Monoclinic Ga2HfMoO8 from first principles

The starting structure is that of AlNbO4 (C2/m), with Nb replaced by equal parts of Hf and Mo and Al replaced by Ga in one ordered arrangement.

r2SCAN: meta-GGA DFT (VASP), gave the structure
G0W0@PBE: many-body GW (VASP), at the r2SCAN geometry
PET-OMat-S+D3(BJ): machine-learned potential, relaxed for itself

Computing times, on virtual CPUs of a shared Intel Xeon server
Method | k-points | One run
r2SCAN (VASP) | 7×7×4 | not given
SCAN (VASP) | 7×7×4 | not given
HSE06@PBE (GPAW) | 4×4×3 | 5.5 min on 8 CPUs
G0W0@PBE (VASP) | 3×3×2 | not given
PET-OMat-S+D3(BJ) | n/a | under 1 s on 1 CPU
One run is the wall time to compute the 12-atom cell from scratch, at fixed geometry with those k-points, plus any analysis of its bands, orbitals and charges, which differs between methods.

A machine-learned potential finds that this structure, once disturbed, distorts and gains at least 5 meV per atom. The G0W0@PBE k-mesh misses a band edge, which was reached by a step of 0.12 eV along the r2SCAN bands.

The crystal is monoclinic (Cm). Its primitive cell in POSCAR format:
Ga2HfMoO8
1.0
6.293 -1.9126 0.0357
6.293 1.9126 0.0357
-2.0172 0 6.2813
O Ga Mo Hf
8 2 1 1
Direct
0.6251 0.6251 0.204
0.3544 0.3544 0.8002
0.2539 0.2539 0.1585
0.7403 0.7403 0.871
0.1386 0.1386 0.4984
0.8639 0.8639 0.4674
0.0637 0.0637 0.8772
0.9544 0.9544 0.1392
0.2009 0.2009 0.8159
0.8036 0.8036 0.1843
0.1043 0.1043 0.2195
0.897 0.897 0.7644

Band gap (eV): r2SCAN gives 1.90, G0W0@PBE gives 3.40
Formation energy (eV/atom): r2SCAN gives −2.475
Volume per atom (Å³): r2SCAN gives 12.62, PET-OMat-S+D3(BJ) gives 12.84
Harmonic-mean electron mass (m_e): r2SCAN gives 2.151

In r2SCAN the gap is indirect; the valence edge is mainly O p; the conduction edge is mainly Mo d and O p.

At 0 K, PET-OMat-S+D3(BJ) finds it unstable, with imaginary vibration at the zone centre (down to 172i cm⁻¹).